Relaxed structures: Hf3ZrIn3

Films of Hf3ZrIn3 with (0001) faces were cut to different thicknesses. Each has the bulk's composition, and bare surfaces. Indices refer to the conventional cell of the ordered crystal (P63/m). The in-plane lattice was held at the bulk's, and all atoms relaxed.

The (0001) surface of Hf3ZrIn3 (P63/m), 5.0 Å film, relaxed in r2SCAN:
14
Lattice="8.4043 0 0 -4.2021 7.2783 0 0 0 15.4916" pbc="T T F"
In 5.007 0 6.124
In 1.698 2.942 6.124
In -2.504 4.337 6.124
Hf 2.043 0 6.707
Hf -1.022 1.769 6.707
Hf 3.181 5.509 6.707
Zr 4.202 2.426 7.746
Zr 0 4.852 7.746
Hf 6.361 0 8.785
Hf 1.022 1.769 8.785
Hf -3.181 5.509 8.785
In 3.397 0 9.368
In -1.698 2.942 9.368
In 2.504 4.337 9.368

The (0001) surface of Hf3ZrIn3 (P63/m), 5.0 Å film, relaxed in PBEsol:
14
Lattice="8.3273 0 0 -4.1637 7.2117 0 0 0 15.4916" pbc="T T F"
In 4.95 0 6.14
In 1.688 2.924 6.14
In -2.475 4.287 6.14
Hf 2.008 0 6.713
Hf -1.004 1.739 6.713
Hf 3.159 5.472 6.713
Zr 4.164 2.404 7.746
Zr 0 4.808 7.746
Hf 6.319 0 8.779
Hf 1.004 1.739 8.779
Hf -3.159 5.472 8.779
In 3.377 0 9.352
In -1.688 2.924 9.352
In 2.475 4.287 9.352

The (0001) surface of Hf3ZrIn3 (P63/m), 7.5 Å film, relaxed in r2SCAN:
21
Lattice="8.4043 0 0 -4.2021 7.2783 0 0 0 17.9832" pbc="T T F"
In 4.821 0.557 6.346
In 2.274 2.825 6.346
In 5.512 3.897 6.346
Hf -0.742 1.632 6.508
Hf 3.16 5.82 6.508
Hf -2.418 7.105 6.508
Zr 0 4.852 6.785
Hf 6.55 0.122 8.992
Hf 1.032 1.545 8.992
Zr 4.202 2.426 8.992
In -1.353 3.255 8.992
In 2.059 4.479 8.992
Hf 5.024 5.612 8.992
In -0.707 6.822 8.992
Zr 0 4.852 11.198
Hf -0.742 1.632 11.475
Hf 3.16 5.82 11.475
Hf -2.418 7.105 11.475
In 4.821 0.557 11.637
In 2.274 2.825 11.637
In 5.512 3.897 11.637

The (0001) surface of Hf3ZrIn3 (P63/m), 7.5 Å film, relaxed in PBEsol:
21
Lattice="8.3273 0 0 -4.1637 7.2117 0 0 0 17.9832" pbc="T T F"
In 4.779 0.573 6.36
In 2.271 2.787 6.36
In 5.442 3.852 6.36
Hf -0.71 1.636 6.535
Hf 3.102 5.778 6.535
Hf -2.391 7.009 6.535
Zr 0 4.808 6.79
Hf 6.508 0.137 8.992
Hf 1.028 1.507 8.992
Zr 4.164 2.404 8.992
In -1.337 3.249 8.992
In 2.019 4.429 8.992
Hf 4.955 5.567 8.992
In -0.681 6.746 8.992
Zr 0 4.808 11.193
Hf -0.71 1.636 11.448
Hf 3.102 5.778 11.448
Hf -2.391 7.009 11.448
In 4.779 0.573 11.624
In 2.271 2.787 11.624
In 5.442 3.852 11.624

The (0001) surface of Hf3ZrIn3 (P63/m), 10.0 Å film, relaxed in r2SCAN:
28
Lattice="8.4043 0 0 -4.2021 7.2783 0 0 0 20.4748" pbc="T T F"
In 4.801 0.587 6.361
In 2.31 2.827 6.361
In 5.495 3.864 6.361
Hf -0.747 1.621 6.509
Hf 3.172 5.821 6.509
Hf -2.425 7.115 6.509
Zr 0 4.852 6.722
Hf 6.545 0.121 8.934
Hf 1.034 1.55 8.934
Hf 5.027 5.608 8.934
In -1.303 3.29 8.983
In 2.005 4.505 8.983
In -0.701 6.762 8.983
Zr 4.202 2.426 9.086
Zr 0 4.852 11.388
In 4.904 0.516 11.492
Hf -0.825 1.671 11.541
In 2.197 2.774 11.492
In 5.506 3.989 11.492
Hf 3.168 5.729 11.541
Hf -2.343 7.158 11.541
Zr 4.202 2.426 13.753
Hf 6.627 0.164 13.966
Hf 1.03 1.457 13.966
Hf 4.949 5.657 13.966
In -1.293 3.414 14.113
In 1.892 4.451 14.113
In -0.599 6.691 14.113

The (0001) surface of Hf3ZrIn3 (P63/m), 10.0 Å film, relaxed in PBEsol:
28
Lattice="8.3273 0 0 -4.1637 7.2117 0 0 0 20.4748" pbc="T T F"
In 4.763 0.596 6.388
In 2.298 2.789 6.388
In 5.43 3.827 6.388
Hf -0.716 1.628 6.549
Hf 3.112 5.777 6.549
Hf -2.396 7.018 6.549
Zr 0 4.808 6.734
Hf 6.497 0.134 8.946
Hf 1.032 1.518 8.946
Hf 4.963 5.559 8.946
In -1.281 3.28 8.999
In 1.963 4.462 8.999
In -0.682 6.681 8.999
Zr 4.164 2.404 9.078
Zr 0 4.808 11.397
In 4.846 0.531 11.476
Hf -0.799 1.653 11.529
In 2.2 2.749 11.476
In 5.445 3.931 11.476
Hf 3.132 5.693 11.529
Hf -2.333 7.077 11.529
Zr 4.164 2.404 13.74
Hf 6.559 0.194 13.926
Hf 1.052 1.434 13.926
Hf 4.88 5.584 13.926
In -1.266 3.385 14.087
In 1.866 4.423 14.087
In -0.599 6.616 14.087

The (0001) surface of Hf3ZrIn3 (P63/m), 12.5 Å film, relaxed in r2SCAN:
35
Lattice="8.4043 0 0 -4.2021 7.2783 0 0 0 22.9664" pbc="T T F"
In 4.812 0.575 6.353
In 2.294 2.823 6.353
In 5.5 3.88 6.353
Hf -0.748 1.622 6.516
Hf 3.172 5.819 6.516
Hf -2.423 7.115 6.516
Zr 0 4.852 6.665
Hf 6.552 0.134 8.945
Hf 1.042 1.537 8.945
Hf 5.012 5.607 8.945
Zr 4.202 2.426 9.039
In -1.287 3.318 8.982
In 1.972 4.505 8.982
In -0.685 6.734 8.982
In 4.889 0.571 11.483
Hf -0.826 1.66 11.483
In 2.252 2.759 11.483
In 5.465 3.948 11.483
Zr 0 4.852 11.483
Hf 3.177 5.733 11.483
Hf -2.352 7.163 11.483
Zr 4.202 2.426 13.927
Hf 6.552 0.134 14.022
Hf 1.042 1.537 14.022
In -1.287 3.318 13.985
In 1.972 4.505 13.985
Hf 5.012 5.607 14.022
In -0.685 6.734 13.985
Zr 0 4.852 16.302
Hf -0.748 1.622 16.451
Hf 3.172 5.819 16.451
Hf -2.423 7.115 16.451
In 4.812 0.575 16.614
In 2.294 2.823 16.614
In 5.5 3.88 16.614

The (0001) surface of Hf3ZrIn3 (P63/m), 12.5 Å film, relaxed in PBEsol:
35
Lattice="8.3273 0 0 -4.1637 7.2117 0 0 0 22.9664" pbc="T T F"
In 4.773 0.582 6.39
In 2.281 2.787 6.39
In 5.437 3.842 6.39
Hf -0.721 1.63 6.563
Hf 3.113 5.772 6.563
Hf -2.392 7.021 6.563
Zr 0 4.808 6.705
Hf 6.504 0.147 8.964
Hf 1.039 1.505 8.964
Zr 4.164 2.404 9.04
In -1.27 3.305 9.011
In 1.937 4.459 9.011
Hf 4.948 5.56 8.964
In -0.667 6.659 9.011
In 4.835 0.587 11.483
Hf -0.803 1.636 11.483
In 2.254 2.731 11.483
In 5.402 3.894 11.483
Zr 0 4.808 11.483
Hf 3.149 5.698 11.483
Hf -2.346 7.089 11.483
Zr 4.164 2.404 13.926
Hf 6.504 0.147 14.003
Hf 1.039 1.505 14.003
In -1.27 3.305 13.955
In 1.937 4.459 13.955
Hf 4.948 5.56 14.003
In -0.667 6.659 13.955
Zr 0 4.808 16.262
Hf -0.721 1.63 16.403
Hf 3.113 5.772 16.403
Hf -2.392 7.021 16.403
In 4.773 0.582 16.576
In 2.281 2.787 16.576
In 5.437 3.842 16.576
